Relaxed structures: RbKMg2Sb2

In RbKMg2Sb2, every Mg atom was replaced by Sn or Pb. Each began in the structure of RbKMg2Sb2, and the atoms and the lattice relaxed within its symmetry.

RbKMg2Sb2 (P4mm), relaxed in vdW-DF2 (VASP):
{"group": "P4mm", "cell": {"a": 4.943, "c": 8.606}, "sites": [["K", "1b", 0.5, 0.5, 0.2943], ["Mg", "2c", 0, 0.5, 0.6433], ["Rb", "1a", 0, 0, 0.0045], ["Sb", "1a", 0, 0, 0.4469], ["Sb", "1b", 0.5, 0.5, 0.8383]]}

RbKMg2Sb2 (P4mm), relaxed in r2SCAN+D3(BJ) (VASP):
{"group": "P4mm", "cell": {"a": 4.814, "c": 8.35}, "sites": [["K", "1b", 0.5, 0.5, 0.2959], ["Mg", "2c", 0, 0.5, 0.6433], ["Rb", "1a", 0, 0, 0.0026], ["Sb", "1a", 0, 0, 0.4469], ["Sb", "1b", 0.5, 0.5, 0.8385]]}

RbKMg2Sb2 (P4mm), relaxed in vdW-DF-cx (SIESTA):
{"group": "P4mm", "cell": {"a": 4.838, "c": 8.452}, "sites": [["K", "1b", 0.5, 0.5, 0.2964], ["Mg", "2c", 0, 0.5, 0.6436], ["Rb", "1a", 0, 0, 0.0012], ["Sb", "1a", 0, 0, 0.4436], ["Sb", "1b", 0.5, 0.5, 0.8422]]}

RbKSn2Sb2 (P4mm), unstable to distortion according to a learned potential, relaxed in PBEsol (VASP):
{"group": "P4mm", "cell": {"a": 5.473, "c": 7.572}, "sites": [["K", "1b", 0.5, 0.5, 0.313], ["Rb", "1a", 0, 0, 0.9826], ["Sb", "1a", 0, 0, 0.4672], ["Sb", "1b", 0.5, 0.5, 0.8227], ["Sn", "2c", 0, 0.5, 0.6426]]}

RbKSn2Sb2 (P4mm), unstable to distortion according to a learned potential, relaxed in vdW-DF2 (VASP):
{"group": "P4mm", "cell": {"a": 5.702, "c": 7.936}, "sites": [["K", "1b", 0.5, 0.5, 0.3128], ["Rb", "1a", 0, 0, 0.9805], ["Sb", "1a", 0, 0, 0.4493], ["Sb", "1b", 0.5, 0.5, 0.8424], ["Sn", "2c", 0, 0.5, 0.6428]]}

RbKSn2Sb2 (P4mm), unstable to distortion according to a learned potential, relaxed in r2SCAN+D3(BJ) (VASP):
{"group": "P4mm", "cell": {"a": 5.505, "c": 7.529}, "sites": [["K", "1b", 0.5, 0.5, 0.3121], ["Rb", "1a", 0, 0, 0.9839], ["Sb", "1a", 0, 0, 0.4686], ["Sb", "1b", 0.5, 0.5, 0.8219], ["Sn", "2c", 0, 0.5, 0.642]]}

RbKSn2Sb2 (P4mm), unstable to distortion according to a learned potential, relaxed in vdW-DF-cx (SIESTA):
{"group": "P4mm", "cell": {"a": 5.534, "c": 7.625}, "sites": [["K", "1b", 0.5, 0.5, 0.3132], ["Rb", "1a", 0, 0, 0.9816], ["Sb", "1a", 0, 0, 0.4619], ["Sb", "1b", 0.5, 0.5, 0.8281], ["Sn", "2c", 0, 0.5, 0.6429]]}

RbKPb2Sb2 (P4mm), relaxed in PBEsol (VASP):
{"group": "P4mm", "cell": {"a": 5.37, "c": 8.092}, "sites": [["K", "1b", 0.5, 0.5, 0.3063], ["Pb", "2c", 0, 0.5, 0.6436], ["Rb", "1a", 0, 0, 0.9848], ["Sb", "1a", 0, 0, 0.4357], ["Sb", "1b", 0.5, 0.5, 0.8567]]}

RbKPb2Sb2 (P4mm), relaxed in vdW-DF2 (VASP):
{"group": "P4mm", "cell": {"a": 5.494, "c": 8.665}, "sites": [["K", "1b", 0.5, 0.5, 0.3007], ["Pb", "2c", 0, 0.5, 0.6438], ["Rb", "1a", 0, 0, 0.9907], ["Sb", "1a", 0, 0, 0.419], ["Sb", "1b", 0.5, 0.5, 0.8727]]}

RbKPb2Sb2 (P4mm), relaxed in r2SCAN+D3(BJ) (VASP):
{"group": "P4mm", "cell": {"a": 5.326, "c": 8.262}, "sites": [["K", "1b", 0.5, 0.5, 0.3034], ["Pb", "2c", 0, 0.5, 0.6438], ["Rb", "1a", 0, 0, 0.9874], ["Sb", "1a", 0, 0, 0.4265], ["Sb", "1b", 0.5, 0.5, 0.8656]]}

RbKPb2Sb2 (P4mm), relaxed in vdW-DF-cx (SIESTA):
{"group": "P4mm", "cell": {"a": 5.355, "c": 8.304}, "sites": [["K", "1b", 0.5, 0.5, 0.3055], ["Pb", "2c", 0, 0.5, 0.6438], ["Rb", "1a", 0, 0, 0.9859], ["Sb", "1a", 0, 0, 0.4251], ["Sb", "1b", 0.5, 0.5, 0.8666]]}
